Computed properties of MnTaNbO6 (P42nm)

MnTaNbO6 was derived from MgTaNbO6 (P42nm; itself made from MgTa2O6 by substitution) by replacing Mg by Mn.

PBEsol: plane-wave DFT (VASP), gave the structure
PET-OMat-S: machine-learned potential, relaxed for itself
SCAN: meta-GGA DFT (VASP), at the PBEsol geometry

Computing times, on virtual CPUs of a shared server
Method | k-points | One run
PBEsol (VASP) | 5×5×3 | 5.3 min on 4 CPUs
SCAN (VASP) | 5×5×3 | 11 min on 6 CPUs
PET-OMat-S | n/a | under 1 s on 1 CPU
One run is the wall time to compute the 18-atom cell from scratch, at fixed geometry with those k-points, plus any analysis of its bands, orbitals and charges, which differs between methods.

The formation energy's elemental references include antiferromagnetic fcc Mn. In PBEsol, the conduction edge lies off the points of symmetry and was only roughly located, which at times puts the electron mass 10% or more off. Bulk MnTaNbO6 was computed with parallel spins. At its relaxed geometry under PBEsol, one antiparallel start ends within 15 meV per magnetic atom, so the true order is left open.

The crystal is tetragonal, P42nm (No. 102), with a = 4.747 Å, c = 9.228 Å. Its sites are O 4c (0.205, 0.795, 0.177), 4c (0.295, 0.295, 0.322), 4c (0.310, 0.310, 0.000); Mn 2a (0, 0, 0.000); Nb 2a (0, 0, 0.333); Ta 2a (0, 0, 0.667). Ta has 6 O at 1.98 to 2.00 Å; Mn has 6 O at 2.08 to 2.14 Å; Nb has 6 O at 1.98 to 2.00 Å.

At 0 K, PET-OMat-S finds it unstable, with imaginary vibration at the zone centre (down to 44i cm⁻¹).

Property | Method and value
Band gap (eV) | PBEsol gives 0.55, SCAN gives 0.96
Formation energy (eV/atom) | PBEsol gives −2.548
Spin moment per atom (μB) | PBEsol gives 0.56, SCAN gives 0.56
Volume per atom (Å³) | PBEsol gives 11.55, PET-OMat-S gives 12.30
Harmonic-mean electron mass (m_e) | PBEsol gives 1.428

In PBEsol the valence edge is mainly Mn d and O p; the conduction edge is mainly Nb d and Ta d.